Relaxed structures: YSc2AlN4

In YSc2AlN4, every Sc atom was replaced by Ga or Lu. Each began in the structure of YSc2AlN4, and the atoms and the lattice relaxed within its symmetry.

YGa2AlN4 (R3m), unstable to distortion according to a learned potential, relaxed in r2SCAN:
{"group": "R3m", "cell": {"a": 3.096, "c": 30.031}, "sites": [["Al", "3a", 0, 0, 0.2543], ["Ga", "3a", 0, 0, 0.7466], ["Ga", "3a", 0, 0, 0.9995], ["N", "3a", 0, 0, 0.1182], ["N", "3a", 0, 0, 0.3723], ["N", "3a", 0, 0, 0.6248], ["N", "3a", 0, 0, 0.8834], ["Y", "3a", 0, 0, 0.5009]]}

YGa2AlN4 (R3m), unstable to distortion according to a learned potential, relaxed in PBE:
{"group": "R3m", "cell": {"a": 3.127, "c": 30.235}, "sites": [["Al", "3a", 0, 0, 0.254], ["Ga", "3a", 0, 0, 0.7471], ["Ga", "3a", 0, 0, 0.9994], ["N", "3a", 0, 0, 0.1189], ["N", "3a", 0, 0, 0.3724], ["N", "3a", 0, 0, 0.6242], ["N", "3a", 0, 0, 0.883], ["Y", "3a", 0, 0, 0.5011]]}

YLu2AlN4 (R3m), relaxed in PBE:
{"group": "R3m", "cell": {"a": 3.301, "c": 31.961}, "sites": [["Al", "3a", 0, 0, 0.2508], ["Lu", "3a", 0, 0, 0.749], ["Lu", "3a", 0, 0, 0.9954], ["N", "3a", 0, 0, 0.1258], ["N", "3a", 0, 0, 0.3724], ["N", "3a", 0, 0, 0.6193], ["N", "3a", 0, 0, 0.8826], ["Y", "3a", 0, 0, 0.5045]]}

YLu2AlN4 (R3m), held on the lattice of YSc2AlN4, relaxed in r2SCAN:
{"group": "R3m", "cell": {"a": 3.189, "c": 31.051}, "sites": [["Al", "3a", 0, 0, 0.749], ["Lu", "3a", 0, 0, 0.0048], ["Lu", "3a", 0, 0, 0.2512], ["N", "3a", 0, 0, 0.1165], ["N", "3a", 0, 0, 0.381], ["N", "3a", 0, 0, 0.6278], ["N", "3a", 0, 0, 0.8744], ["Y", "3a", 0, 0, 0.4952]]}

YLu2AlN4 (R3m), held on the lattice of YSc2AlN4, relaxed in PBE:
{"group": "R3m", "cell": {"a": 3.204, "c": 31.134}, "sites": [["Al", "3a", 0, 0, 0.2508], ["Lu", "3a", 0, 0, 0.749], ["Lu", "3a", 0, 0, 0.9952], ["N", "3a", 0, 0, 0.1258], ["N", "3a", 0, 0, 0.3723], ["N", "3a", 0, 0, 0.6188], ["N", "3a", 0, 0, 0.8833], ["Y", "3a", 0, 0, 0.5048]]}
